Relaxed structures: MnCo2Ge

In MnCo2Ge, one Mn atom in 8 was replaced by Al, Ga or Pt. All runs used one cell of 32 atoms, in which the atoms and the lattice relaxed.

Al substituting for Mn in MnCo2Ge (Fm-3m), 1 in 8, spin-polarized, relaxed in PBEsol:
{"group": "Fm-3m", "cell": {"a": 11.311}, "sites": [["Al", "4a", 0, 0, 0], ["Co", "32f", 0.1245, 0.1245, 0.1245], ["Co", "32f", 0.1253, 0.1253, 0.3747], ["Ge", "8c", 0.25, 0.25, 0.25], ["Ge", "24e", 0, 0, 0.2517], ["Mn", "4b", 0, 0, 0.5], ["Mn", "24d", 0, 0.25, 0.25]]}

Al substituting for Mn in MnCo2Ge (Fm-3m), 1 in 8, spin-polarized, relaxed in r2SCAN:
{"group": "Fm-3m", "cell": {"a": 11.372}, "sites": [["Al", "4a", 0, 0, 0], ["Co", "32f", 0.1244, 0.1244, 0.1244], ["Co", "32f", 0.1253, 0.1253, 0.3747], ["Ge", "8c", 0.25, 0.25, 0.25], ["Ge", "24e", 0, 0, 0.2511], ["Mn", "4b", 0, 0, 0.5], ["Mn", "24d", 0, 0.25, 0.25]]}

Ga substituting for Mn in MnCo2Ge (Fm-3m), 1 in 8, spin-polarized, relaxed in PBEsol:
{"group": "Fm-3m", "cell": {"a": 11.319}, "sites": [["Co", "32f", 0.1245, 0.1245, 0.1245], ["Co", "32f", 0.1253, 0.1253, 0.3747], ["Ga", "4a", 0, 0, 0], ["Ge", "8c", 0.25, 0.25, 0.25], ["Ge", "24e", 0, 0, 0.2531], ["Mn", "4b", 0, 0, 0.5], ["Mn", "24d", 0, 0.25, 0.25]]}

Ga substituting for Mn in MnCo2Ge (Fm-3m), 1 in 8, spin-polarized, relaxed in r2SCAN:
{"group": "Fm-3m", "cell": {"a": 11.382}, "sites": [["Co", "32f", 0.1244, 0.1244, 0.1244], ["Co", "32f", 0.1253, 0.1253, 0.3747], ["Ga", "4a", 0, 0, 0], ["Ge", "8c", 0.25, 0.25, 0.25], ["Ge", "24e", 0, 0, 0.2526], ["Mn", "4b", 0, 0, 0.5], ["Mn", "24d", 0, 0.25, 0.25]]}

Pt substituting for Mn in MnCo2Ge (Fm-3m), 1 in 8, spin-polarized, relaxed in PBEsol:
{"group": "Fm-3m", "cell": {"a": 11.369}, "sites": [["Co", "32f", 0.125, 0.125, 0.375], ["Co", "32f", 0.1264, 0.1264, 0.1264], ["Ge", "8c", 0.25, 0.25, 0.25], ["Ge", "24e", 0, 0, 0.2531], ["Mn", "4b", 0, 0, 0.5], ["Mn", "24d", 0, 0.25, 0.25], ["Pt", "4a", 0, 0, 0]]}

Pt substituting for Mn in MnCo2Ge (Fm-3m), 1 in 8, spin-polarized, relaxed in r2SCAN:
{"group": "Fm-3m", "cell": {"a": 11.435}, "sites": [["Co", "32f", 0.1251, 0.1251, 0.3749], ["Co", "32f", 0.1259, 0.1259, 0.1259], ["Ge", "8c", 0.25, 0.25, 0.25], ["Ge", "24e", 0, 0, 0.2537], ["Mn", "4b", 0, 0, 0.5], ["Mn", "24d", 0, 0.25, 0.25], ["Pt", "4a", 0, 0, 0]]}
